Relaxed structures: KEuHfWO6

Hydrostatic pressure was applied to KEuHfWO6. The atoms and the lattice relaxed at each pressure.

KEuHfWO6 (F-43m), at 1.5 GPa, spin-polarized, relaxed in PBEsol:
{"group": "F-43m", "cell": {"a": 8.001}, "sites": [["Eu", "4c", 0.25, 0.25, 0.25], ["Hf", "4a", 0, 0, 0], ["K", "4d", 0.25, 0.25, 0.75], ["O", "24f", 0, 0, 0.257], ["W", "4b", 0, 0, 0.5]]}

KEuHfWO6 (F-43m), at 3 GPa, spin-polarized, relaxed in PBEsol:
{"group": "F-43m", "cell": {"a": 7.981}, "sites": [["Eu", "4c", 0.25, 0.25, 0.25], ["Hf", "4a", 0, 0, 0], ["K", "4d", 0.25, 0.25, 0.75], ["O", "24f", 0, 0, 0.257], ["W", "4b", 0, 0, 0.5]]}

KEuHfWO6 (F-43m), at 4.5 GPa, spin-polarized, relaxed in PBEsol:
{"group": "F-43m", "cell": {"a": 7.962}, "sites": [["Eu", "4c", 0.25, 0.25, 0.25], ["Hf", "4a", 0, 0, 0], ["K", "4d", 0.25, 0.25, 0.75], ["O", "24f", 0, 0, 0.2569], ["W", "4b", 0, 0, 0.5]]}

KEuHfWO6 (F-43m), at 6 GPa, spin-polarized, relaxed in PBEsol:
{"group": "F-43m", "cell": {"a": 7.944}, "sites": [["Eu", "4c", 0.25, 0.25, 0.25], ["Hf", "4a", 0, 0, 0], ["K", "4d", 0.25, 0.25, 0.75], ["O", "24f", 0, 0, 0.2568], ["W", "4b", 0, 0, 0.5]]}
